Relaxed structures: Ga2O3

In Ga2O3, one Ga atom in 16 was replaced by Mg or Gd. All runs used one cell of 40 atoms, in which the atoms and the lattice relaxed.

Mg substituting for Ga in Ga2O3 (R-3c), 1 in 16, relaxed in PBEsol (VASP):
{"group": "R3", "cell": {"a": 10.029, "c": 13.474}, "sites": [["Ga", "3a", 0, 0, 0.144], ["Ga", "3a", 0, 0, 0.3568], ["Ga", "3a", 0, 0, 0.6476], ["Ga", "9b", 0, 0.5015, 0.6433], ["Ga", "9b", 0.1663, 0.8318, 0.6884], ["Ga", "9b", 0.1667, 0.8321, 0.1891], ["Ga", "9b", 0.1673, 0.3367, 0.4778], ["Mg", "3a", 0, 0, 0.8563], ["O", "9b", 0.0011, 0.8497, 0.2501], ["O", "9b", 0.0022, 0.1556, 0.748], ["O", "9b", 0.014, 0.8351, 0.5831], ["O", "9b", 0.0142, 0.3347, 0.5819], ["O", "9b", 0.0156, 0.6807, 0.0847], ["O", "9b", 0.0162, 0.1819, 0.0831], ["O", "9b", 0.1622, 0.6849, 0.586], ["O", "9b", 0.166, 0.4846, 0.083]]}

Gd substituting for Ga in Ga2O3 (R-3c), 1 in 16, spin-polarized, relaxed in PBEsol (VASP):
{"group": "R3", "cell": {"a": 10.138, "c": 13.518}, "sites": [["Ga", "3a", 0, 0, 0.1435], ["Ga", "3a", 0, 0, 0.3545], ["Ga", "3a", 0, 0, 0.6462], ["Ga", "9b", 0.0036, 0.5055, 0.3569], ["Ga", "9b", 0.0066, 0.5017, 0.1436], ["Ga", "9b", 0.1653, 0.8305, 0.1907], ["Ga", "9b", 0.1701, 0.3419, 0.9789], ["Gd", "3a", 0, 0, 0.8756], ["O", "9b", 0.0034, 0.8531, 0.2488], ["O", "9b", 0.0126, 0.8381, 0.5829], ["O", "9b", 0.0138, 0.1781, 0.0773], ["O", "9b", 0.0144, 0.3355, 0.5794], ["O", "9b", 0.0186, 0.6812, 0.086], ["O", "9b", 0.1391, 0.6832, 0.5868], ["O", "9b", 0.1586, 0.0027, 0.7469], ["O", "9b", 0.1692, 0.4855, 0.0817]]}
